Crystal record: Tm2CrFeB4 (Pmmn)

The starting structure is that of ScCrC2 (Pmmn), with Sc replaced by Tm, the Cr on one of its sites replaced by Fe, and C replaced by B.

Method
VASP relaxed the atoms and the lattice in PBE, with PBE PAW potentials (B, Cr_pv, Fe_pv, Tm_3), a 520 eV cutoff, Gaussian smearing of 0.1 eV and 8×3×5 k-points along the computed cell's own vectors. The spins are collinear and spin–orbit coupling is left out, so no moment has an orbital part. An atom's moment is the part within a sphere round it, so the atoms' moments needn't add up to the cell's. In a test, such moments on V to Ni lay typically 0.2 to 0.4 μB from measured ordered moments. In a test, a search of spin orders like the one below ended with antiparallel spins for three in four known antiferromagnets, and with parallel ones for seven in eight ferromagnets.

Computing times, on virtual CPUs of a shared Intel Xeon server
Method | k-points | Work | Runs | Total CPU time
PBE (VASP) | 8×3×5 | 1 cell of 16 atoms, relaxed | 4 | 82 min
A total includes any relaxation, mostly from another method's geometry, and further runs for band edges, spin states, other properties or references, whose cells and meshes can differ.

The 4f electrons of Tm are frozen in the core, as in Tm³⁺, so no computed moment includes theirs. By Hund's rules the free ion has 7 μB, from spin and orbit together, and a crystal's field can lower that. The PBE formation energy is against the pure elements, each relaxed by the same method, and has no fitted corrections. In a test on known compounds, such values lay typically 0.05 eV per atom from measured enthalpies, and over 0.18 in one case of ten. It doesn't show whether the crystal is stable against other compounds.

Results
Net spin moment of the 16-atom cell, without the 4f electrons of Tm: PBE gives 1.00 μB
Formation energy: PBE gives −0.304 eV/atom
Volume: PBE gives 12.56 Å³ per atom

In PBE the state given has parallel spins, and no gap or one of under 0.1 eV. Its spins started with sizes of 3 μB on Cr and 3 μB on Fe. The crystal was first relaxed from a start with parallel spins, and one other pattern of signs was then tried at that geometry. The first state is the one given. The other had antiparallel spins that cancel, and lay 1 meV per atom of Fe above it. So small a difference leaves the true order open. The relaxation kept the symmetry of the atoms and their starting spins. Any distortions of under 0.02 Å were then averaged out.

Structure
The crystal is orthorhombic, Pmmn (No. 59, origin choice 1), with a = 3.376 Å, b = 10.169 Å, c = 5.854 Å. These and the sites are of the conventional cell, and the computed one has 16 atoms.

Element | Site | Position | Spin moment in PBE, without the 4f electrons of Tm (μB)
B | 4e | 0, 0.4174, 0.4154 | 0.00
B | 4e | 0, 0.0816, 0.0824 | −0.02
Cr | 2a | 0, 0, 0.4177 | −0.03
Fe | 2b | 0, 1/2, 0.0873 | 0.63
Tm | 4e | 0, 0.2498, 0.7516 | −0.02